Relaxed structures: MgZr

Films of MgZr with (11-20) faces were cut to different thicknesses. Each has the bulk's composition, and bare surfaces. Indices refer to the conventional cell of the ordered crystal (R-3m). On the cubic axes of the simpler crystal in which Mg and Zr aren't told apart, (11-20) is of the type {110}. The in-plane lattice was held at the bulk's, and all atoms relaxed.

The (11-20) surface of MgZr (R-3m), 6.1 Å film, relaxed in r2SCAN (VASP):
8
Lattice="5.7728 -0.006 0 -1.6254 5.0596 0 0 0 17.5499" pbc="T T F"
Mg 2.886 -0.003 6.507
Zr -0.813 2.53 6.564
Mg 2.074 2.527 7.922
Zr 0 0 8.122
Zr -0.813 2.53 9.428
Mg 2.886 -0.003 9.628
Zr 0 0 10.986
Mg 2.074 2.527 11.043

The (11-20) surface of MgZr (R-3m), 6.1 Å film, relaxed in PBEsol (VASP):
8
Lattice="5.7255 0 0 -1.6069 5.002 0 0 0 17.5499" pbc="T T F"
Mg 2.863 0 6.482
Zr -0.803 2.501 6.625
Mg 2.059 2.501 7.946
Zr 0 0 8.11
Zr -0.803 2.501 9.44
Mg 2.863 0 9.604
Zr 0 0 10.925
Mg 2.059 2.501 11.068

The (11-20) surface of MgZr (R-3m), 7.6 Å film, relaxed in r2SCAN (VASP):
10
Lattice="5.7728 -0.006 0 -1.6254 5.0596 0 0 0 19.0666" pbc="T T F"
Mg 2.886 -0.003 6.421
Zr -0.813 2.53 6.73
Zr 0 0 7.907
Mg 2.074 2.527 7.953
Mg 2.886 -0.003 9.533
Zr -0.813 2.53 9.533
Mg 2.074 2.527 11.113
Zr 0 0 11.16
Zr -0.813 2.53 12.337
Mg 2.886 -0.003 12.646

The (11-20) surface of MgZr (R-3m), 7.6 Å film, relaxed in PBEsol (VASP):
10
Lattice="5.7255 0 0 -1.6069 5.002 0 0 0 19.0666" pbc="T T F"
Mg 2.863 0 6.424
Zr -0.803 2.501 6.769
Zr 0 0 7.974
Mg 2.059 2.501 7.958
Mg 2.863 0 9.533
Zr -0.803 2.501 9.533
Zr 0 0 11.092
Mg 2.059 2.501 11.108
Zr -0.803 2.501 12.298
Mg 2.863 0 12.643

The (11-20) surface of MgZr (R-3m), 9.1 Å film, relaxed in r2SCAN (VASP):
12
Lattice="5.7728 -0.006 0 -1.6254 5.0596 0 0 0 20.5832" pbc="T T F"
Mg 2.886 -0.003 6.473
Zr -0.813 2.53 6.586
Mg 2.074 2.527 7.902
Zr 0 0 8.102
Zr -0.813 2.53 9.438
Mg 2.886 -0.003 9.555
Mg 2.074 2.527 11.028
Zr 0 0 11.145
Zr -0.813 2.53 12.481
Mg 2.886 -0.003 12.681
Zr 0 0 13.997
Mg 2.074 2.527 14.111

The (11-20) surface of MgZr (R-3m), 9.1 Å film, relaxed in PBEsol (VASP):
12
Lattice="5.7255 0 0 -1.6069 5.002 0 0 0 20.5832" pbc="T T F"
Mg 2.863 0 6.44
Zr -0.803 2.501 6.703
Mg 2.059 2.501 7.941
Zr 0 0 8.085
Mg 2.863 0 9.524
Zr -0.803 2.501 9.512
Zr 0 0 11.072
Mg 2.059 2.501 11.059
Zr -0.803 2.501 12.498
Mg 2.863 0 12.642
Zr 0 0 13.881
Mg 2.059 2.501 14.143

The (11-20) surface of MgZr (R-3m), 10.6 Å film, relaxed in r2SCAN (VASP):
14
Lattice="5.7728 -0.006 0 -1.6254 5.0596 0 0 0 22.0999" pbc="T T F"
Mg 2.886 -0.003 6.439
Zr -0.813 2.53 6.563
Mg 2.074 2.527 7.9
Zr 0 0 8.09
Mg 2.886 -0.003 9.516
Zr -0.813 2.53 9.456
Zr 0 0 11.05
Mg 2.074 2.527 11.05
Mg 2.886 -0.003 12.583
Zr -0.813 2.53 12.644
Zr 0 0 14.01
Mg 2.074 2.527 14.2
Zr -0.813 2.53 15.537
Mg 2.886 -0.003 15.661

The (11-20) surface of MgZr (R-3m), 10.6 Å film, relaxed in PBEsol (VASP):
14
Lattice="5.7255 0 0 -1.6069 5.002 0 0 0 22.0999" pbc="T T F"
Mg 2.863 0 6.434
Zr -0.803 2.501 6.663
Mg 2.059 2.501 7.928
Zr 0 0 8.117
Mg 2.863 0 9.514
Zr -0.803 2.501 9.516
Zr 0 0 11.05
Mg 2.059 2.501 11.05
Mg 2.863 0 12.585
Zr -0.803 2.501 12.584
Zr 0 0 13.983
Mg 2.059 2.501 14.172
Zr -0.803 2.501 15.437
Mg 2.863 0 15.666
